Relaxed structures: TaW

Biaxial strain was applied to TaW in the (100) plane. Positive strain is tensile. The atoms and the rest of the lattice relaxed, so that the only stress is the imposed one.

TaW (Cmme), -1% biaxial strain in the (100) plane, relaxed in r2SCAN (VASP):
{"group": "Cmme", "cell": {"a": 3.258, "b": 4.574, "c": 8.979}, "sites": [["Ta", "4g", 0, 0.25, 0.1304], ["W", "4g", 0, 0.25, 0.6198]]}

TaW (Cmme), -1% biaxial strain in the (100) plane, relaxed in PBEsol (GPAW):
{"group": "Cmme", "cell": {"a": 3.234, "b": 4.54, "c": 8.945}, "sites": [["Ta", "4g", 0, 0.25, 0.1304], ["W", "4g", 0, 0.25, 0.6199]]}

TaW (Cmme), -0.5% biaxial strain in the (100) plane, relaxed in r2SCAN (VASP):
{"group": "Cmme", "cell": {"a": 3.243, "b": 4.597, "c": 9.024}, "sites": [["Ta", "4g", 0, 0.25, 0.1306], ["W", "4g", 0, 0.25, 0.6196]]}

TaW (Cmme), -0.5% biaxial strain in the (100) plane, relaxed in PBEsol (GPAW):
{"group": "Cmme", "cell": {"a": 3.217, "b": 4.563, "c": 8.99}, "sites": [["Ta", "4g", 0, 0.25, 0.1306], ["W", "4g", 0, 0.25, 0.6198]]}

TaW (Cmme), +0.5% biaxial strain in the (100) plane, relaxed in r2SCAN (VASP):
{"group": "Cmme", "cell": {"a": 3.211, "b": 4.643, "c": 9.115}, "sites": [["Ta", "4g", 0, 0.25, 0.131], ["W", "4g", 0, 0.25, 0.6191]]}

TaW (Cmme), +0.5% biaxial strain in the (100) plane, relaxed in PBEsol (GPAW):
{"group": "Cmme", "cell": {"a": 3.183, "b": 4.609, "c": 9.081}, "sites": [["Ta", "4g", 0, 0.25, 0.1311], ["W", "4g", 0, 0.25, 0.6193]]}

TaW (Cmme), +1% biaxial strain in the (100) plane, relaxed in r2SCAN (VASP):
{"group": "Cmme", "cell": {"a": 3.195, "b": 4.667, "c": 9.161}, "sites": [["Ta", "4g", 0, 0.25, 0.1313], ["W", "4g", 0, 0.25, 0.6188]]}

TaW (Cmme), +1% biaxial strain in the (100) plane, relaxed in PBEsol (GPAW):
{"group": "Cmme", "cell": {"a": 3.169, "b": 4.632, "c": 9.126}, "sites": [["Ta", "4g", 0, 0.25, 0.1313], ["W", "4g", 0, 0.25, 0.6191]]}

TaW (Cmme), +1% biaxial strain in the (100) plane, other dimensions held, relaxed in r2SCAN (VASP):
{"group": "Cmme", "cell": {"a": 3.227, "b": 4.667, "c": 9.161}, "sites": [["Ta", "4g", 0, 0.25, 0.1313], ["W", "4g", 0, 0.25, 0.6189]]}

TaW (Cmme), +1% biaxial strain in the (100) plane, other dimensions held, relaxed in PBEsol (GPAW):
{"group": "Cmme", "cell": {"a": 3.2, "b": 4.632, "c": 9.126}, "sites": [["Ta", "4g", 0, 0.25, 0.1314], ["W", "4g", 0, 0.25, 0.619]]}
